Relaxed structures from a DFT study of interstitial Ar in HfO2 (P42/nmc)

They can include metastable forms and reference structures, such as a clean host or a free molecule. Learned potentials proposed many of the starting structures, and made any amorphous part.

A periodic cell (ArHf20O40), relaxed in r2SCAN:
61
Lattice="3.5764 7.1528 -5.2019 3.5764 7.1528 5.2019 7.1528 -3.5764 -5.2019" pbc="T T T"
O 9.671 2.649 -8.04
O 8.088 4.658 -7.509
Hf 9.861 4.396 -6.521
Hf 6.337 4.492 -6.493
Hf 9.902 7.931 -6.335
O 6.571 6.327 -5.677
O 10.032 2.643 -5.516
O 6.078 2.72 -5.504
O 13.269 9.804 -5.513
O 9.887 6.067 -5.355
O 4.499 4.649 -5.081
O 8.023 1.056 -4.973
O 8.085 4.301 -4.979
O 11.538 7.953 -4.868
O 7.538 -2.659 -4.714
O 8.569 8.021 -4.708
Hf 4.439 2.832 -4.056
Hf 11.625 9.838 -4.106
Hf 8.044 -0.705 -4.001
Hf 8.056 6.059 -4.003
Ar 6.266 8.039 -3.906
Hf 4.623 -0.859 -3.755
Hf 4.277 6.25 -3.814
Hf 11.476 6.228 -3.755
Hf 8.243 9.84 -3.813
Hf 8.042 2.679 -3.707
O 6.235 5.736 -3.108
O 6.284 10.344 -3.096
O 2.688 2.508 -3.026
O 9.932 2.595 -2.947
O 6.161 2.76 -2.936
O 10.003 9.867 -2.834
O 6.441 -0.919 -2.735
O 9.656 6.284 -2.734
O 4.28 4.42 -2.459
O 8.242 11.673 -2.46
O 8.018 1.041 -2.297
O 8.083 4.324 -2.303
O 11.585 7.854 -2.299
O 4.602 0.787 -2.211
O 4.543 7.743 -2.145
O 7.979 8.356 -2.138
Hf 2.683 0.893 -1.624
Hf 6.142 4.406 -1.478
Hf 6.381 11.691 -1.477
Hf 2.609 4.444 -1.291
Hf 9.812 8.121 -1.316
Hf 9.771 4.591 -1.134
Hf 6.259 8.051 -0.988
O 2.384 2.609 -0.468
O 6.152 6.13 -0.405
O 6.363 9.969 -0.395
O 6.404 2.718 -0.308
O 9.788 6.45 -0.151
O 4.447 4.29 0.125
O 8.129 4.57 0.327
O 7.876 8.044 0.415
O 4.646 8.054 0.415
Hf 4.504 6.111 1.141
O 6.256 6.432 2.171
O 4.34 8.15 2.988

A periodic cell (ArHf20O40, charge +2), relaxed in r2SCAN:
61
Lattice="3.5764 7.1528 -5.2019 3.5764 7.1528 5.2019 7.1528 -3.5764 -5.2019" pbc="T T T"
O 9.576 2.486 -7.885
O 9.865 6.199 -7.856
O 8.021 4.46 -7.681
Hf 6.334 4.347 -6.476
Hf 9.809 4.437 -6.439
O 6.705 6.179 -5.813
O 6.3 2.524 -5.487
O 9.948 2.691 -5.379
O 9.856 6.173 -5.341
O 13.549 9.857 -5.29
O 7.103 -1.576 -5.186
O 8.082 4.336 -5.018
O 4.558 4.406 -4.96
O 8.193 8.003 -5.011
O 8.326 0.883 -4.71
O 11.526 8.062 -4.741
Ar 5.344 7.807 -4.591
Hf 4.526 2.54 -3.985
Hf 7.988 6.168 -3.994
Hf 8.029 9.789 -4.043
Hf 11.557 9.95 -3.992
Hf 8.037 2.7 -3.848
Hf 11.589 6.254 -3.789
Hf 4.206 5.849 -3.575
Hf 8.077 -0.654 -3.532
O 6.173 5.854 -3.087
O 2.734 2.448 -3.01
O 6.255 2.743 -2.915
O 9.81 9.719 -2.878
O 9.84 2.659 -2.764
O 9.743 6.141 -2.78
O 6.348 9.905 -2.811
O 4.7 0.883 -2.501
O 7.848 7.886 -2.501
O 8.031 4.383 -2.433
O 4.315 4.336 -2.282
O 4.42 7.854 -2.312
O 8.178 11.746 -2.32
O 8.084 0.89 -2.145
O 11.553 7.669 -2.089
Hf 2.906 0.868 -1.629
Hf 9.642 8.056 -1.55
Hf 9.767 4.339 -1.455
Hf 6.227 4.452 -1.404
Hf 6.45 11.662 -1.274
Hf 6.193 8.079 -1.19
Hf 6.297 0.822 -1.123
Hf 2.569 4.443 -1.112
O 6.094 6.211 -0.452
O 2.911 2.589 -0.382
O 6.302 2.711 -0.273
O 6.243 9.912 -0.292
O 9.652 6.612 -0.051
O 8.104 4.527 0.122
O 7.911 7.996 0.114
O 4.472 4.441 0.305
O 4.514 8.081 0.307
Hf 4.486 6.248 1.257
Hf 8.132 6.212 1.361
O 6.322 6.475 2.087
O 4.494 7.956 2.989

A periodic cell (ArHf20O40, charge -2), relaxed in r2SCAN:
61
Lattice="3.5764 7.1528 -5.2019 3.5764 7.1528 5.2019 7.1528 -3.5764 -5.2019" pbc="T T T"
O 9.621 2.598 -8.052
O 8.074 4.796 -7.52
Hf 9.766 4.295 -6.538
Hf 6.398 4.409 -6.474
Hf 9.927 7.837 -6.326
O 6.542 6.31 -5.674
O 10.12 2.625 -5.453
O 5.918 2.703 -5.503
O 13.236 9.804 -5.537
O 9.88 5.99 -5.344
O 4.442 4.666 -5.097
O 7.955 1.079 -4.964
O 8.097 4.265 -4.955
O 11.52 7.891 -4.865
O 7.506 -2.648 -4.709
O 8.566 7.983 -4.72
Hf 11.613 9.799 -4.168
Hf 4.377 2.845 -4.077
Hf 8.056 -0.717 -4.029
Hf 8.008 6.062 -4.015
Ar 6.243 8.039 -3.893
Hf 4.646 -0.828 -3.754
Hf 4.266 6.264 -3.805
Hf 8.225 9.798 -3.809
Hf 8.059 2.672 -3.656
Hf 11.428 6.145 -3.748
O 6.198 5.707 -3.107
O 6.298 10.378 -3.127
O 6.13 2.78 -2.986
O 9.965 2.583 -2.943
O 10.025 9.896 -2.865
O 6.475 -0.892 -2.725
O 9.605 6.22 -2.726
O 4.206 4.399 -2.476
O 8.287 11.661 -2.478
O 8.031 1.067 -2.271
O 8.045 4.272 -2.26
O 11.576 7.717 -2.348
O 4.621 0.78 -2.186
O 4.509 7.698 -2.126
O 7.987 8.335 -2.145
Hf 2.681 0.884 -1.627
Hf 6.058 4.349 -1.507
Hf 6.437 11.699 -1.493
Hf 2.516 4.513 -1.275
Hf 9.878 8.181 -1.345
Hf 9.731 4.633 -1.119
Hf 6.253 8.014 -0.989
O 2.374 2.614 -0.482
O 6.357 9.958 -0.458
O 6.432 2.671 -0.355
O 6.168 6.076 -0.431
O 9.772 6.488 -0.149
O 4.484 4.24 0.097
O 8.162 4.566 0.369
O 4.709 8.008 0.443
O 7.797 8.04 0.437
Hf 4.554 6.052 1.135
O 6.263 6.488 2.147
O 6.237 9.573 2.132
O 4.316 8.151 3.031

A periodic cell (ArHf20O40, charge -1, atomic moments summing to 0.7 μB), relaxed in r2SCAN:
61
Lattice="3.5764 7.1528 -5.2019 3.5764 7.1528 5.2019 7.1528 -3.5764 -5.2019" pbc="T T T"
O 9.658 2.664 -8.026
O 8.076 4.679 -7.514
Hf 9.848 4.394 -6.531
Hf 6.338 4.479 -6.485
Hf 9.906 7.917 -6.326
O 6.539 6.318 -5.683
O 6.057 2.709 -5.5
O 10.054 2.654 -5.512
O 13.253 9.805 -5.523
O 9.901 6.055 -5.347
O 4.493 4.639 -5.096
O 8.039 1.069 -4.987
O 8.07 4.29 -4.993
O 11.536 7.947 -4.856
O 7.534 -2.654 -4.722
O 8.57 8.014 -4.716
Hf 4.425 2.834 -4.062
Hf 11.624 9.839 -4.103
Hf 8.045 -0.723 -3.991
Hf 8.055 6.079 -3.994
Ar 6.262 8.041 -3.904
Hf 4.625 -0.846 -3.751
Hf 4.296 6.252 -3.822
Hf 8.223 9.838 -3.822
Hf 8.043 2.68 -3.71
Hf 11.473 6.215 -3.75
O 6.229 5.734 -3.1
O 6.291 10.348 -3.089
O 2.684 2.486 -3.037
O 9.937 2.592 -2.957
O 6.155 2.762 -2.947
O 10.014 9.849 -2.82
O 6.43 -0.914 -2.72
O 9.666 6.278 -2.718
O 4.27 4.407 -2.468
O 8.254 11.686 -2.469
O 8.019 1.054 -2.287
O 8.081 4.31 -2.294
O 11.597 7.832 -2.302
O 4.603 0.788 -2.198
O 4.534 7.775 -2.136
O 7.988 8.324 -2.131
Hf 2.683 0.892 -1.606
Hf 6.13 4.401 -1.486
Hf 6.394 11.695 -1.487
Hf 2.609 4.457 -1.282
Hf 9.826 8.122 -1.325
Hf 9.767 4.604 -1.125
Hf 6.259 8.052 -1.005
O 2.416 2.618 -0.476
O 6.154 6.131 -0.417
O 6.362 9.97 -0.408
O 6.418 2.715 -0.318
O 9.777 6.461 -0.143
O 4.453 4.301 0.108
O 8.131 4.576 0.337
O 4.667 8.05 0.426
O 7.856 8.048 0.426
Hf 4.517 6.109 1.136
O 6.26 6.454 2.161
O 4.34 8.148 3

A periodic cell (ArHf20O40, charge +1, atomic moments summing to 0.9 μB), relaxed in r2SCAN:
61
Lattice="3.5764 7.1528 -5.2019 3.5764 7.1528 5.2019 7.1528 -3.5764 -5.2019" pbc="T T T"
O 9.524 2.428 -7.925
O 8.064 4.449 -7.732
O 9.868 6.253 -7.601
Hf 6.361 4.323 -6.508
Hf 9.803 4.438 -6.412
Hf 9.913 7.877 -6.198
O 6.761 6.164 -5.885
O 6.261 2.522 -5.501
O 10.071 2.707 -5.448
O 13.395 9.789 -5.323
O 9.824 6.085 -5.155
O 4.582 4.493 -5.061
O 8.071 4.275 -5.049
O 8.199 7.96 -4.997
O 6.393 -0.057 -4.859
O 6.659 -2.022 -4.686
O 8.637 0.904 -4.593
Ar 5.399 7.84 -4.644
O 11.404 8.006 -4.629
Hf 8.016 9.766 -4.059
Hf 4.512 2.567 -4.043
Hf 7.971 6.127 -3.971
Hf 11.516 9.989 -4.048
Hf 4.745 -0.912 -3.864
Hf 8.061 2.676 -3.81
Hf 7.94 -0.679 -3.574
Hf 4.162 5.879 -3.617
Hf 11.522 6.222 -3.643
O 6.153 5.814 -3.169
O 2.725 2.428 -3.074
O 6.247 2.869 -3.003
O 9.821 9.675 -2.87
O 6.3 9.907 -2.874
O 9.921 2.701 -2.793
O 9.673 6.152 -2.597
O 4.776 0.954 -2.543
O 7.809 7.891 -2.526
O 4.282 4.329 -2.382
O 8.058 4.36 -2.448
O 4.38 7.88 -2.37
O 8.238 11.719 -2.44
O 8.061 0.933 -2.138
O 11.539 7.599 -1.95
Hf 2.978 0.853 -1.688
Hf 9.595 8.019 -1.487
Hf 9.765 4.327 -1.399
Hf 6.204 4.432 -1.447
Hf 6.5 11.664 -1.408
Hf 6.16 8.138 -1.228
Hf 2.597 4.437 -1.126
O 5.872 6.248 -0.629
O 3.021 2.566 -0.476
O 6.342 9.976 -0.357
O 6.309 2.667 -0.314
O 7.864 4.617 0.052
O 7.822 7.951 0.06
O 4.542 4.395 0.227
O 4.567 8.145 0.327
Hf 4.589 6.219 1.129
O 6.405 6.521 1.973
O 4.498 8.074 3.105

A periodic cell (ArHf20O40, charge -3, atomic moments summing to 0.8 μB), relaxed in r2SCAN:
61
Lattice="3.5764 7.1528 -5.2019 3.5764 7.1528 5.2019 7.1528 -3.5764 -5.2019" pbc="T T T"
O 9.615 2.616 -8.056
O 8.067 4.805 -7.525
Hf 9.75 4.288 -6.542
Hf 6.407 4.389 -6.47
Hf 9.93 7.823 -6.325
O 6.545 6.297 -5.676
O 5.905 2.695 -5.499
O 13.227 9.804 -5.549
O 10.127 2.637 -5.444
O 9.892 5.98 -5.341
O 4.449 4.66 -5.109
O 7.962 1.092 -4.959
O 8.083 4.256 -4.948
O 11.524 7.883 -4.861
O 7.479 -2.643 -4.708
O 8.595 7.976 -4.719
Hf 11.615 9.798 -4.177
Hf 4.366 2.848 -4.08
Hf 8.061 -0.727 -4.027
Hf 8.005 6.075 -4.012
Ar 6.244 8.042 -3.904
Hf 4.28 6.268 -3.809
Hf 8.214 9.795 -3.81
Hf 4.652 -0.817 -3.748
Hf 11.423 6.132 -3.743
Hf 8.061 2.672 -3.644
O 6.194 5.69 -3.103
O 6.302 10.4 -3.126
O 6.125 2.777 -2.992
O 9.973 2.587 -2.946
O 10.039 9.878 -2.867
O 6.467 -0.896 -2.712
O 9.613 6.222 -2.712
O 4.197 4.388 -2.479
O 8.297 11.674 -2.479
O 11.584 7.709 -2.355
O 8.035 1.075 -2.26
O 4.623 0.782 -2.178
O 8.041 4.265 -2.248
O 4.502 7.697 -2.127
O 7.994 8.331 -2.147
Hf 2.682 0.885 -1.615
Hf 6.044 4.347 -1.507
Hf 6.449 11.7 -1.495
Hf 9.894 8.188 -1.351
Hf 2.506 4.534 -1.269
Hf 9.729 4.641 -1.118
Hf 6.254 8.015 -1.003
O 2.359 2.629 -0.486
O 6.361 9.96 -0.464
O 6.442 2.667 -0.366
O 6.163 6.074 -0.436
O 9.759 6.495 -0.149
O 4.472 4.247 0.08
O 8.156 4.573 0.373
O 4.711 8.002 0.449
O 7.795 8.043 0.443
Hf 4.568 6.044 1.129
O 6.269 6.494 2.141
O 6.232 9.567 2.126
O 4.315 8.152 3.04

A periodic cell (ArHf20O40, charge +2), relaxed in HSE06:
61
Lattice="3.5764 7.1528 -5.2019 3.5764 7.1528 5.2019 7.1528 -3.5764 -5.2019" pbc="T T T"
O 9.582 2.493 -7.871
O 9.867 6.2 -7.846
O 8.024 4.465 -7.696
Hf 6.333 4.349 -6.48
Hf 9.812 4.437 -6.435
O 6.7 6.178 -5.799
O 6.298 2.526 -5.47
O 9.944 2.687 -5.368
O 9.852 6.177 -5.327
O 13.545 9.86 -5.277
O 7.096 -1.561 -5.195
O 8.08 4.335 -5.034
O 4.563 4.415 -4.976
O 8.186 8.011 -5.024
O 11.535 8.064 -4.764
O 8.318 0.879 -4.721
Ar 5.343 7.806 -4.595
Hf 4.525 2.548 -3.986
Hf 7.991 6.173 -3.997
Hf 8.03 9.791 -4.031
Hf 11.563 9.953 -3.996
Hf 8.037 2.698 -3.854
Hf 11.589 6.255 -3.791
Hf 4.205 5.86 -3.576
Hf 8.082 -0.664 -3.535
O 6.173 5.866 -3.068
O 2.734 2.457 -2.991
O 6.256 2.735 -2.895
O 9.819 9.716 -2.865
O 9.841 2.651 -2.754
O 9.742 6.145 -2.763
O 6.345 9.901 -2.785
O 4.695 0.879 -2.515
O 8.03 4.385 -2.452
O 7.85 7.892 -2.514
O 4.319 4.326 -2.297
O 4.417 7.849 -2.328
O 8.174 11.727 -2.343
O 8.083 0.895 -2.16
O 11.556 7.678 -2.107
Hf 2.904 0.866 -1.624
Hf 9.764 4.338 -1.463
Hf 9.641 8.051 -1.545
Hf 6.229 4.451 -1.401
Hf 6.449 11.658 -1.273
Hf 6.19 8.08 -1.189
Hf 6.298 0.825 -1.123
Hf 2.573 4.436 -1.113
O 2.892 2.587 -0.356
O 6.092 6.212 -0.431
O 6.305 2.713 -0.255
O 6.24 9.909 -0.269
O 9.689 6.6 -0.037
O 8.107 4.531 0.102
O 7.914 7.996 0.103
O 4.468 4.436 0.284
O 4.508 8.079 0.29
Hf 4.487 6.241 1.252
Hf 8.13 6.214 1.359
O 6.321 6.465 2.104
O 4.493 7.96 2.974

A periodic cell (ArHf20O40, charge +1, net moment 1 μB), relaxed in HSE06:
61
Lattice="3.5764 7.1528 -5.2019 3.5764 7.1528 5.2019 7.1528 -3.5764 -5.2019" pbc="T T T"
O 9.526 2.442 -7.903
O 8.061 4.457 -7.744
O 9.869 6.243 -7.592
Hf 6.354 4.321 -6.507
Hf 9.802 4.432 -6.408
Hf 9.917 7.878 -6.192
O 6.756 6.16 -5.873
O 6.264 2.52 -5.486
O 10.061 2.705 -5.427
O 13.395 9.79 -5.313
O 8.065 4.266 -5.063
O 4.591 4.502 -5.072
O 9.823 6.083 -5.139
O 8.196 7.966 -5.014
O 6.396 -0.065 -4.857
O 6.67 -2.012 -4.69
O 8.629 0.891 -4.597
Ar 5.402 7.841 -4.643
O 11.419 8.007 -4.643
Hf 8.015 9.771 -4.058
Hf 4.516 2.568 -4.045
Hf 7.962 6.133 -3.978
Hf 11.525 9.993 -4.049
Hf 4.744 -0.917 -3.865
Hf 8.051 2.666 -3.811
Hf 7.941 -0.685 -3.562
Hf 4.155 5.893 -3.616
Hf 11.523 6.22 -3.639
O 6.144 5.827 -3.155
O 2.729 2.433 -3.063
O 6.244 2.862 -2.984
O 9.828 9.673 -2.86
O 6.301 9.91 -2.857
O 9.915 2.693 -2.783
O 4.777 0.944 -2.559
O 9.668 6.155 -2.587
O 8.06 4.363 -2.473
O 7.815 7.898 -2.546
O 8.234 11.708 -2.458
O 4.278 4.323 -2.396
O 4.378 7.874 -2.378
O 8.06 0.937 -2.149
O 11.537 7.607 -1.963
Hf 2.98 0.852 -1.691
Hf 9.593 8.021 -1.49
Hf 9.761 4.332 -1.406
Hf 6.205 4.435 -1.45
Hf 6.503 11.662 -1.405
Hf 6.16 8.144 -1.231
Hf 2.598 4.436 -1.127
O 5.879 6.254 -0.614
O 3.007 2.562 -0.46
O 6.313 2.673 -0.296
O 6.348 9.976 -0.337
O 7.878 4.618 0.031
O 7.831 7.945 0.045
O 4.539 4.394 0.207
O 4.568 8.146 0.314
Hf 4.584 6.213 1.129
O 6.407 6.513 1.984
O 4.498 8.072 3.093

A periodic cell (ArHf20O40), relaxed in HSE06:
61
Lattice="3.5764 7.1528 -5.2019 3.5764 7.1528 5.2019 7.1528 -3.5764 -5.2019" pbc="T T T"
O 9.675 2.655 -8.024
O 8.087 4.65 -7.524
Hf 9.861 4.396 -6.523
Hf 6.335 4.49 -6.494
Hf 9.898 7.93 -6.338
O 6.565 6.321 -5.665
O 10.024 2.644 -5.499
O 6.085 2.718 -5.489
O 13.271 9.801 -5.497
O 9.881 6.065 -5.338
O 4.504 4.649 -5.097
O 8.028 1.052 -4.989
O 8.079 4.306 -4.995
O 11.541 7.955 -4.886
O 7.556 -2.659 -4.727
O 8.549 8.021 -4.721
Hf 4.442 2.832 -4.057
Hf 11.625 9.839 -4.102
Hf 8.043 -0.707 -3.998
Hf 8.057 6.063 -4.001
Ar 6.265 8.04 -3.906
Hf 4.622 -0.863 -3.754
Hf 4.279 6.249 -3.815
Hf 11.477 6.231 -3.754
Hf 8.241 9.842 -3.813
Hf 8.043 2.68 -3.71
O 6.235 5.755 -3.095
O 6.285 10.325 -3.084
O 2.691 2.512 -3.013
O 9.93 2.597 -2.928
O 6.163 2.759 -2.918
O 9.999 9.86 -2.819
O 6.44 -0.925 -2.719
O 9.656 6.29 -2.718
O 4.279 4.426 -2.476
O 8.243 11.666 -2.477
O 8.015 1.037 -2.314
O 8.085 4.328 -2.32
O 11.588 7.861 -2.315
O 4.598 0.786 -2.23
O 4.538 7.748 -2.155
O 7.984 8.35 -2.149
Hf 2.682 0.892 -1.619
Hf 6.141 4.41 -1.475
Hf 6.382 11.686 -1.476
Hf 2.611 4.444 -1.292
Hf 9.813 8.12 -1.318
Hf 9.775 4.592 -1.137
Hf 6.259 8.051 -0.993
O 2.389 2.614 -0.456
O 6.151 6.134 -0.385
O 6.364 9.965 -0.375
O 6.401 2.719 -0.291
O 9.795 6.451 -0.134
O 4.441 4.291 0.108
O 8.128 4.569 0.309
O 7.88 8.042 0.403
O 4.641 8.055 0.402
Hf 4.501 6.112 1.142
O 6.254 6.428 2.184
O 4.344 8.15 2.968

A periodic cell (ArHf20O40, charge -1, net moment 1 μB), relaxed in HSE06:
61
Lattice="3.5764 7.1528 -5.2019 3.5764 7.1528 5.2019 7.1528 -3.5764 -5.2019" pbc="T T T"
O 9.663 2.672 -8.012
O 8.073 4.671 -7.529
Hf 9.846 4.395 -6.535
Hf 6.337 4.476 -6.484
Hf 9.903 7.916 -6.33
O 6.533 6.312 -5.67
O 6.064 2.705 -5.485
O 10.046 2.658 -5.496
O 13.257 9.804 -5.508
O 9.893 6.053 -5.331
O 4.499 4.639 -5.111
O 8.046 1.064 -5.001
O 8.063 4.295 -5.008
O 11.537 7.949 -4.873
O 7.554 -2.653 -4.736
O 8.55 8.014 -4.73
Hf 4.428 2.833 -4.061
Hf 11.625 9.839 -4.1
Hf 8.045 -0.727 -3.989
Hf 8.055 6.084 -3.991
Ar 6.263 8.042 -3.906
Hf 4.622 -0.849 -3.751
Hf 11.476 6.217 -3.75
Hf 4.3 6.252 -3.823
Hf 8.22 9.839 -3.823
Hf 8.043 2.68 -3.712
O 6.229 5.755 -3.087
O 6.291 10.328 -3.077
O 2.687 2.489 -3.024
O 9.935 2.594 -2.94
O 6.157 2.762 -2.93
O 10.01 9.841 -2.807
O 6.429 -0.92 -2.705
O 9.666 6.284 -2.704
O 4.268 4.414 -2.483
O 8.255 11.678 -2.484
O 8.018 1.05 -2.303
O 8.081 4.315 -2.309
O 11.601 7.839 -2.317
O 4.599 0.788 -2.216
O 4.529 7.782 -2.149
O 7.993 8.317 -2.144
Hf 2.683 0.892 -1.6
Hf 6.128 4.405 -1.483
Hf 6.396 11.691 -1.485
Hf 2.61 4.46 -1.28
Hf 9.828 8.121 -1.329
Hf 9.77 4.605 -1.129
Hf 6.259 8.052 -1.012
O 2.423 2.623 -0.462
O 6.154 6.134 -0.398
O 6.361 9.966 -0.389
O 6.414 2.715 -0.303
O 9.784 6.463 -0.127
O 4.447 4.302 0.094
O 8.13 4.574 0.319
O 7.858 8.046 0.414
O 4.664 8.051 0.414
Hf 4.515 6.111 1.138
O 6.258 6.45 2.174
O 4.344 8.148 2.982

A periodic cell (ArHf20O40, charge -2), relaxed in HSE06:
61
Lattice="3.5764 7.1528 -5.2019 3.5764 7.1528 5.2019 7.1528 -3.5764 -5.2019" pbc="T T T"
O 9.673 2.603 -8.072
O 8.061 4.785 -7.563
Hf 9.724 4.267 -6.541
Hf 6.428 4.361 -6.47
Hf 9.924 7.845 -6.344
O 6.543 6.296 -5.664
O 5.921 2.686 -5.463
O 13.234 9.798 -5.525
O 10.115 2.64 -5.413
O 9.868 5.997 -5.354
O 4.442 4.653 -5.086
O 7.959 1.035 -4.947
O 8.091 4.31 -4.936
O 11.517 7.901 -4.885
O 7.524 -2.666 -4.726
O 8.544 8.002 -4.743
Hf 11.616 9.799 -4.141
Hf 8.041 -0.739 -4.017
Hf 4.376 2.834 -4.05
Hf 8.026 6.087 -4.006
Ar 6.243 8.042 -3.906
Hf 4.636 -0.827 -3.777
Hf 11.437 6.144 -3.772
Hf 4.292 6.249 -3.813
Hf 8.204 9.815 -3.814
Hf 8.062 2.671 -3.677
O 6.219 5.74 -3.08
O 6.282 10.348 -3.102
O 6.143 2.781 -2.966
O 9.957 2.579 -2.924
O 9.979 9.889 -2.883
O 6.457 -0.885 -2.733
O 9.621 6.218 -2.733
O 4.216 4.409 -2.465
O 8.282 11.65 -2.466
O 11.589 7.728 -2.392
O 8.03 1.064 -2.285
O 8.05 4.272 -2.274
O 4.613 0.797 -2.211
O 7.992 8.327 -2.16
O 4.503 7.708 -2.141
Hf 2.68 0.884 -1.62
Hf 6.068 4.354 -1.488
Hf 6.431 11.695 -1.477
Hf 9.919 8.208 -1.35
Hf 2.486 4.558 -1.275
Hf 9.735 4.622 -1.134
Hf 6.252 8.015 -0.999
O 2.364 2.628 -0.474
O 6.172 6.083 -0.404
O 6.348 9.952 -0.43
O 6.434 2.674 -0.341
O 9.781 6.481 -0.16
O 4.485 4.252 0.108
O 8.157 4.557 0.346
O 4.713 8.005 0.431
O 7.79 8.041 0.426
Hf 4.557 6.061 1.159
O 6.232 9.568 2.143
O 6.268 6.496 2.158
O 4.321 8.137 3.007

A periodic cell (ArHf20O40, charge -3, net moment 1 μB), relaxed in HSE06:
61
Lattice="3.5764 7.1528 -5.2019 3.5764 7.1528 5.2019 7.1528 -3.5764 -5.2019" pbc="T T T"
O 9.726 2.671 -8.066
O 8 4.763 -7.59
Hf 9.671 4.282 -6.559
Hf 6.41 4.312 -6.439
Hf 9.913 7.867 -6.357
O 6.433 6.274 -5.655
O 13.237 9.771 -5.506
O 5.94 2.62 -5.439
O 10.064 2.702 -5.357
O 9.87 6.014 -5.369
O 4.447 4.578 -5.084
O 8.023 0.989 -4.955
O 8.009 4.37 -4.927
O 11.505 7.917 -4.897
O 7.556 -2.682 -4.763
O 8.492 8.025 -4.805
Hf 11.618 9.789 -4.074
Hf 8.009 -0.791 -3.983
Hf 4.387 2.785 -4.015
Hf 8.057 6.163 -3.961
Hf 4.356 6.219 -3.852
Ar 6.237 8.049 -3.905
Hf 8.144 9.851 -3.864
Hf 11.483 6.147 -3.811
Hf 8.083 2.676 -3.738
O 6.263 10.319 -3.066
O 6.17 2.801 -2.971
O 6.241 5.79 -3.024
O 9.949 2.576 -2.899
O 9.924 9.817 -2.886
O 6.389 -0.888 -2.738
O 9.698 6.219 -2.74
O 4.232 4.405 -2.454
O 8.27 11.651 -2.456
O 11.653 7.764 -2.436
O 8.013 1.078 -2.295
O 8.069 4.266 -2.275
O 4.603 0.844 -2.244
O 8.018 8.211 -2.176
O 4.474 7.789 -2.136
Hf 2.69 0.887 -1.576
Hf 6.089 4.364 -1.484
Hf 6.41 11.675 -1.466
Hf 9.968 8.19 -1.383
Hf 2.504 4.612 -1.248
Hf 9.752 4.591 -1.142
Hf 6.252 7.999 -1.045
O 2.451 2.657 -0.474
O 6.218 6.088 -0.37
O 6.31 9.925 -0.418
O 6.434 2.694 -0.33
O 9.777 6.465 -0.178
O 4.468 4.327 0.105
O 8.182 4.53 0.35
O 4.727 7.996 0.428
O 7.772 8.038 0.417
Hf 4.552 6.099 1.196
Hf 8.169 6.314 1.387
O 6.231 9.556 2.145
O 6.269 6.515 2.167
O 4.346 8.108 2.993

A periodic cell (ArHf20O40, charge +2), relaxed in DD-RSH-CAM:
61
Lattice="3.5764 7.1528 -5.2019 3.5764 7.1528 5.2019 7.1528 -3.5764 -5.2019" pbc="T T T"
O 9.592 2.495 -7.88
O 9.865 6.203 -7.851
O 8.025 4.464 -7.691
Hf 6.335 4.356 -6.48
Hf 9.814 4.437 -6.436
O 6.691 6.182 -5.791
O 6.292 2.532 -5.476
O 9.942 2.689 -5.371
O 9.85 6.176 -5.331
O 13.542 9.853 -5.285
O 7.086 -1.557 -5.194
O 8.079 4.339 -5.029
O 4.554 4.408 -4.971
O 8.191 8.009 -5.016
O 11.528 8.059 -4.765
O 8.316 0.885 -4.724
Ar 5.343 7.817 -4.587
Hf 4.524 2.543 -3.986
Hf 7.995 6.174 -3.996
Hf 8.031 9.791 -4.031
Hf 11.562 9.947 -3.993
Hf 8.041 2.704 -3.855
Hf 11.588 6.251 -3.792
Hf 4.212 5.856 -3.582
Hf 8.079 -0.657 -3.537
O 6.177 5.869 -3.065
O 2.732 2.453 -2.996
O 6.256 2.736 -2.901
O 9.819 9.712 -2.87
O 9.841 2.653 -2.758
O 9.743 6.145 -2.764
O 6.342 9.904 -2.795
O 4.691 0.877 -2.509
O 7.856 7.897 -2.506
O 8.03 4.381 -2.446
O 4.322 4.334 -2.295
O 4.418 7.857 -2.319
O 8.174 11.727 -2.337
O 8.08 0.892 -2.16
O 11.561 7.685 -2.111
Hf 2.899 0.866 -1.63
Hf 9.766 4.335 -1.462
Hf 9.648 8.051 -1.541
Hf 6.231 4.449 -1.403
Hf 6.447 11.653 -1.276
Hf 6.191 8.073 -1.188
Hf 6.295 0.825 -1.121
Hf 2.578 4.436 -1.113
O 2.899 2.588 -0.364
O 6.092 6.208 -0.429
O 6.304 2.713 -0.259
O 6.242 9.903 -0.276
O 9.69 6.588 -0.042
O 8.109 4.527 0.11
O 7.914 7.993 0.11
O 4.462 4.437 0.289
O 4.509 8.078 0.293
Hf 4.487 6.24 1.25
Hf 8.128 6.214 1.359
O 6.319 6.461 2.107
O 4.492 7.963 2.973

A periodic cell (ArHf20O40, charge +1, net moment 1 μB), relaxed in DD-RSH-CAM:
61
Lattice="3.5764 7.1528 -5.2019 3.5764 7.1528 5.2019 7.1528 -3.5764 -5.2019" pbc="T T T"
O 9.537 2.441 -7.911
O 8.061 4.454 -7.738
O 9.867 6.246 -7.598
Hf 6.352 4.327 -6.505
Hf 9.805 4.435 -6.41
Hf 9.912 7.88 -6.197
O 6.752 6.164 -5.87
O 6.257 2.527 -5.491
O 10.06 2.707 -5.432
O 13.398 9.79 -5.318
O 8.066 4.272 -5.06
O 4.584 4.496 -5.065
O 9.822 6.086 -5.146
O 8.199 7.968 -5.012
O 6.391 -0.076 -4.859
O 6.673 -2.014 -4.692
O 8.62 0.898 -4.601
Ar 5.404 7.846 -4.636
O 11.413 8.005 -4.647
Hf 8.014 9.769 -4.057
Hf 4.516 2.565 -4.044
Hf 7.967 6.138 -3.978
Hf 11.526 9.985 -4.044
Hf 4.739 -0.918 -3.864
Hf 8.051 2.673 -3.811
Hf 7.938 -0.676 -3.564
Hf 4.164 5.888 -3.616
Hf 11.525 6.22 -3.645
O 6.15 5.828 -3.151
O 2.729 2.431 -3.065
O 6.244 2.861 -2.987
O 9.827 9.675 -2.862
O 6.298 9.91 -2.864
O 9.911 2.693 -2.783
O 4.766 0.94 -2.555
O 9.673 6.156 -2.593
O 8.061 4.363 -2.471
O 7.822 7.899 -2.538
O 4.283 4.329 -2.391
O 4.38 7.88 -2.371
O 8.23 11.709 -2.45
O 8.058 0.933 -2.151
O 11.541 7.611 -1.971
Hf 2.97 0.853 -1.692
Hf 9.6 8.021 -1.485
Hf 9.761 4.33 -1.411
Hf 6.21 4.431 -1.447
Hf 6.499 11.658 -1.404
Hf 6.164 8.137 -1.229
Hf 2.599 4.436 -1.126
O 5.883 6.249 -0.609
O 3.008 2.564 -0.462
O 6.314 2.671 -0.295
O 6.352 9.97 -0.344
O 7.883 4.609 0.039
O 7.833 7.947 0.049
O 4.536 4.392 0.211
O 4.568 8.142 0.316
Hf 4.582 6.211 1.125
O 6.404 6.514 1.986
O 4.494 8.077 3.09
